Crystal record: Al4B2N4AsP (Cm)

Al4B2N4AsP was derived from Ga2BN2P (Imm2; itself made from GaN by substitution) by replacing 50% of the P by As in an ordered pattern, then replacing Ga by Al.

Method
The geometry is from r2SCAN (our DFT code, 500 eV cutoff) under symmetry constraints. Single-point runs followed with the hybrid HSE06 (VASP). Values from PBEsol (our DFT code) follow a separate relaxation.

Computing times, on virtual CPUs of a shared AMD EPYC server
Method | k-points | One run
r2SCAN (our DFT code) | 6×6×5 | 80 s on 1 CPU
r2SCAN (VASP) | 6×6×5 | not given
PBEsol (our DFT code) | 6×6×5 | 44 s on 1 CPU
mBEEF (VASP) | 6×6×5 | not given
r2SCAN+D3(BJ)-ATM (our DFT code) | 6×6×5 | 55 s on 1 CPU
HSE06 (VASP) | 3×3×3 | not given
One run is the wall time to compute the 12-atom cell from scratch, at fixed geometry with those k-points, plus any analysis of its bands, orbitals and charges, which differs between methods. Semilocal runs correct the energies, forces and stresses of HSE06 (VASP) for a coarse k-mesh, and a single run's time leaves them out.

The formation energy's elemental references include orthorhombic P. The hardness isn't simulated, but is estimated as 0.151 times the shear modulus, by Teter's empirical rule. In tests on known covalent crystals, that was typically within 20% of the measured hardness, and at times 50% off. It leaves out the hardening of real samples by alloying, dopants and other defects. The HSE06 k-mesh is coarse, which can put its gap about 0.1 eV off.

Structure
Monoclinic, Cm (No. 8), with a = 5.647 Å, b = 9.221 Å, c = 5.646 Å, β = 111.5°
B 2a (0.040, 0, 0.971), 2a (0.529, 0, 0.461)
N 4b (0.116, 0.345, 0.384), 4b (0.116, 0.154, 0.884)
As 2a (0.648, 0, 0.852)
P 2a (0.154, 0, 0.346)
Al 4b (0.481, 0.316, 0.520), 4b (0.477, 0.190, 0.022)

Properties
Property | r2SCAN | HSE06 | PBEsol
Band gap (eV) | 0.94 | 1.37 | 0.35
Formation energy (eV/atom) | −0.878 | n/a | −0.806
Volume per atom (Å³) | 11.40 | n/a | 11.37
Bulk modulus (GPa) | n/a | n/a | 175
Vickers hardness estimate (GPa) | n/a | n/a | 14.9

In r2SCAN the gap is indirect; the valence edge is mainly B p, As p and P p.

Stability
At 0 K, PBEsol finds no imaginary vibration at the zone centre.